Relaxed structures: MgHgS2

Films of MgHgS2 were cut with (010) or (110) faces. Each has the bulk's composition, and bare surfaces. Indices refer to the conventional cell of the ordered crystal (Pmc21). On the hexagonal axes of the simpler crystal in which Mg and Hg aren't told apart, (010) is of the type {10-10} and (110) is of the type {10-10}. The in-plane lattice was held at the bulk's, and all atoms relaxed.

The (110) surface of MgHgS2 (Pmc21), 10.6 Å film, relaxed in HSE06 (VASP):
24
Lattice="6.6829 0 0 0 8.1728 0 0 0 21.3182" pbc="T T F"
S 0.869 2.981 6.323
S 0.701 7.31 6.311
Mg 3.068 3.147 7.113
Hg 2.979 7.257 7.098
Hg 0.1 5.108 7.309
Mg 0.046 1.097 7.603
S 4.264 1.157 7.734
S 4.176 5.162 7.82
S 0.979 5.09 9.95
S 0.852 1.156 9.958
Mg 3.422 5.198 10.183
Hg 3.432 1.2 10.262
Mg 0.081 3.161 11.135
Hg 0.091 7.158 11.057
S 4.32 3.269 11.368
S 4.194 7.203 11.36
S 0.835 3.197 13.498
S 0.922 7.202 13.584
Mg 3.388 7.262 13.715
Hg 3.441 3.251 14.009
Hg 6.32 1.101 14.22
Mg 6.409 5.212 14.206
S 4.043 1.049 15.007
S 4.21 5.378 14.995

The (110) surface of MgHgS2 (Pmc21), 10.6 Å film, relaxed in PBEsol (VASP):
24
Lattice="6.6516 0 0 0 8.1222 0 0 0 21.3182" pbc="T T F"
S 0.847 2.952 6.31
S 0.694 7.232 6.294
Hg 2.94 7.209 7.143
Mg 3.026 3.133 7.165
Hg 0.107 5.057 7.361
Mg 0.06 1.064 7.605
S 4.249 1.14 7.753
S 4.175 5.139 7.845
S 0.864 1.128 9.95
S 0.972 5.057 9.932
Hg 3.424 1.2 10.242
Mg 3.413 5.183 10.193
Mg 0.088 3.124 11.125
Hg 0.098 7.107 11.077
S 4.298 3.25 11.386
S 4.189 7.179 11.368
S 0.849 3.168 13.473
S 0.924 7.167 13.565
Mg 3.386 7.243 13.713
Hg 3.433 3.25 13.957
Hg 6.266 1.098 14.175
Mg 6.352 5.174 14.153
S 4.02 1.075 15.024
S 4.173 5.355 15.008

The (110) surface of MgHgS2 (Pmc21), 10.6 Å film, relaxed in r2SCAN (VASP):
24
Lattice="6.6872 0 0 0 8.1669 0 0 0 21.3182" pbc="T T F"
S 0.877 2.965 6.314
S 0.691 7.309 6.301
Mg 3.071 3.143 7.12
Hg 2.961 7.248 7.124
Hg 0.113 5.096 7.299
Mg 0.04 1.095 7.604
S 4.272 1.158 7.737
S 4.184 5.154 7.83
S 0.989 5.076 9.944
S 0.848 1.16 9.951
Mg 3.427 5.195 10.184
Hg 3.432 1.204 10.275
Hg 0.089 7.148 11.043
Mg 0.083 3.158 11.134
S 4.333 3.276 11.374
S 4.191 7.193 11.368
S 0.84 3.198 13.488
S 0.929 7.195 13.582
Mg 3.384 7.258 13.714
Hg 3.456 3.257 14.019
Hg 6.304 1.104 14.195
Mg 6.415 5.209 14.198
S 4.034 1.044 15.017
S 4.22 5.388 15.004
